Relaxed structures: Cd2Mn3O8

In Cd2Mn3O8, one O atom in 16 (site 1 of 3) was replaced by N or S. All runs used one cell of 26 atoms, in which the atoms and the lattice relaxed.

Cd2Mn3O8 (C2/m), spin-polarized, not the ground state, relaxed in r2SCAN:
{"group": "C2/m", "cell": {"a": 10.804, "b": 5.797, "c": 4.927, "beta": 109.14}, "sites": [["Cd", "4i", 0.2217, 0.5, 0.1617], ["Mn", "2a", 0, 0, 0], ["Mn", "4h", 0, 0.259, 0.5], ["O", "4i", 0.0972, 0, 0.4014], ["O", "4i", 0.103, 0.5, 0.4518], ["O", "8j", 0.1022, 0.2227, 0.8895]]}

N substituting for O (site 1 of 3) in Cd2Mn3O8 (C2/m), 1 in 16, spin-polarized, not the ground state, relaxed in r2SCAN (doubtful):
26
Lattice="0 -5.811 0 5.3702 2.9055 0.023 -3.235 0 9.3517" pbc="T T T"
Mn 0.023 0 0.025
O 4.094 -1.6 0.539
O 4.094 1.6 0.539
Cd 2.137 -2.905 0.748
N 0.302 0 1.838
O 0.389 -2.905 2.128
Mn -0.785 -4.302 2.343
Mn -0.785 -1.509 2.343
O 3.327 0 2.562
O 3.358 -2.905 2.83
Cd 1.644 0 3.975
O -0.333 -4.512 4.167
O -0.333 -1.299 4.167
Mn -1.612 0 4.678
O 2.484 -1.613 5.216
O 2.484 1.613 5.216
Cd 0.498 -2.905 5.458
O -1.217 0 6.552
O -1.245 -2.905 6.798
Mn 2.938 -1.407 7.035
Mn 2.938 1.407 7.035
O 1.751 0 7.245
O 1.733 -2.905 7.47
Cd 0.026 0 8.605
O -1.953 -4.516 8.829
O -1.953 -1.295 8.829

N substituting for O (site 1 of 3) in Cd2Mn3O8 (C2/m), 1 in 16, spin-polarized, not the ground state, relaxed in PBEsol:
26
Lattice="0 -5.772 0 5.3879 2.886 -0.0041 -3.2925 0 9.2594" pbc="T T T"
Mn 0.033 0 0.064
O 4.116 -1.599 0.5
O 4.116 1.599 0.5
Cd 2.135 -2.886 0.753
N 0.334 0 1.855
O 0.388 -2.886 2.124
Mn -0.789 -4.282 2.319
Mn -0.789 -1.49 2.319
O 3.35 0 2.471
O 3.356 -2.886 2.763
Cd 1.641 0 3.83
O -0.37 -4.487 4.138
O -0.37 -1.285 4.138
Mn 3.734 -2.886 4.625
O 2.452 -1.598 5.127
O 2.452 1.598 5.127
Cd 0.462 -2.886 5.406
O -1.271 0 6.496
O -1.3 -2.886 6.73
Mn 2.901 -1.397 6.94
Mn 2.901 1.397 6.94
O 1.719 0 7.158
O 1.707 -2.886 7.363
Cd -0.021 0 8.505
O -2 -4.488 8.749
O -2 -1.284 8.749

S substituting for O (site 1 of 3) in Cd2Mn3O8 (C2/m), 1 in 16, spin-polarized, not the ground state, relaxed in r2SCAN:
26
Lattice="0 -5.8499 0 5.3586 2.9249 0.1201 -3.0574 0 9.5635" pbc="T T T"
O 4.068 -1.624 0.693
O 4.068 1.624 0.693
Cd 2.102 -2.925 0.755
S 0.893 0 1.9
O 0.407 -2.925 2.149
Mn -0.776 -4.314 2.433
Mn -0.776 -1.536 2.433
O 3.42 0 2.873
O 3.442 -2.925 3.017
O -0.275 -4.535 4.267
O -0.275 -1.315 4.267
Cd 1.72 0 4.343
Mn -1.525 0 4.779
O 2.541 -1.651 5.449
O 2.541 1.651 5.449
Cd 0.579 -2.925 5.57
O -1.119 0 6.661
O -1.155 -2.925 6.884
Mn 3.04 -1.42 7.258
Mn 3.04 1.42 7.258
O 1.845 0 7.489
O 1.815 -2.925 7.709
O -1.821 -4.532 8.93
O -1.821 -1.318 8.93
Cd 0.164 0 8.908
Mn 2.244 -2.925 9.572

S substituting for O (site 1 of 3) in Cd2Mn3O8 (C2/m), 1 in 16, spin-polarized, not the ground state, relaxed in PBEsol:
26
Lattice="0 -5.8268 0 5.3323 2.9134 0.1209 -3.0403 0 9.5291" pbc="T T T"
O 4.05 -1.62 0.691
O 4.05 1.62 0.691
Cd 2.09 -2.913 0.753
S 0.889 0 1.901
O 0.412 -2.913 2.141
Mn 4.559 -1.388 2.539
Mn 4.559 1.388 2.539
O 3.394 0 2.842
O 3.427 -2.913 3.001
O -0.275 -4.516 4.248
O -0.275 -1.311 4.248
Cd 1.717 0 4.321
Mn -1.518 0 4.761
O 2.52 -1.645 5.433
O 2.52 1.645 5.433
Cd 0.572 -2.913 5.547
O -1.115 0 6.636
O -1.146 -2.913 6.861
Mn 3.027 -1.417 7.237
Mn 3.027 1.417 7.237
O 1.838 0 7.474
O 1.811 -2.913 7.687
O -1.8 -4.516 8.903
O -1.8 -1.31 8.903
Cd 0.168 0 8.885
Mn 2.238 -2.913 9.544

S substituting for O (site 1 of 3) in Cd2Mn3O8 (C2/m), 1 in 16, spin-polarized, not the ground state, relaxed in HSE06:
26
Lattice="0 -5.845 0 5.352 2.9225 0.139 -3.02 0 9.5672" pbc="T T T"
Cd 2.094 -2.923 0.745
O 4.073 -1.631 0.72
O 4.073 1.631 0.72
S 0.884 0 1.905
O 0.399 -2.923 2.141
Mn 4.582 -1.388 2.575
Mn 4.582 1.388 2.575
O 3.423 0 2.888
O 3.457 -2.923 3.047
O -0.265 -4.536 4.26
O -0.265 -1.309 4.26
Cd 1.744 0 4.36
Mn 3.842 -2.923 4.918
O 2.553 -1.651 5.477
O 2.553 1.651 5.477
Cd 0.588 -2.923 5.565
O -1.109 0 6.648
O -1.142 -2.923 6.876
Mn 3.062 -1.422 7.279
Mn 3.062 1.422 7.279
O 1.884 0 7.528
O 1.853 -2.923 7.739
O -1.781 -4.536 8.927
O -1.781 -1.309 8.927
Cd 0.213 0 8.949
Mn 2.285 -2.923 9.595
